Relaxed structures: Hf3Se5Te

Sheets with different numbers of layers were taken from layered Hf3Se5Te, stacked as in the bulk. Each sheet stands free in vacuum, and its atoms and in-plane lattice relaxed.

A sheet of Hf3Se5Te (Cm), 1 layer, relaxed in PBE+D3(BJ) (GPAW):
9
Lattice="9.9479 -0.0017 0 -0.7095 3.6913 0 0 0 16.4217" pbc="T T F"
Te 4.96 2.867 6.45
Se 2.108 0.405 6.755
Se 8.566 1.646 6.761
Hf 0.006 0.001 8.342
Hf 6.426 1.235 8.33
Hf 2.805 2.453 8.339
Se 4.28 0.823 9.866
Se 0.709 2.05 9.929
Se 7.094 3.278 9.89

A sheet of Hf3Se5Te (Cm), 2 layers, relaxed in PBE+D3(BJ) (GPAW):
18
Lattice="9.9274 -0.0006 0 -0.7077 3.6816 0 0 0 22.6277" pbc="T T F"
Te 4.952 2.861 6.439
Se 2.099 0.403 6.726
Se 8.526 1.639 6.731
Hf 6.408 1.232 8.334
Hf 2.796 2.446 8.312
Hf 9.214 3.68 8.305
Se 4.259 0.819 9.854
Se 0.693 2.042 9.889
Se 7.084 3.271 9.89
Te 2.13 0.409 12.718
Se 8.5 1.634 12.96
Se 4.99 2.868 12.965
Hf 6.393 1.229 14.533
Hf 2.876 2.462 14.585
Hf 9.185 3.674 14.564
Se 4.274 0.822 16.133
Se 0.719 2.047 16.105
Se 7.084 3.271 16.135
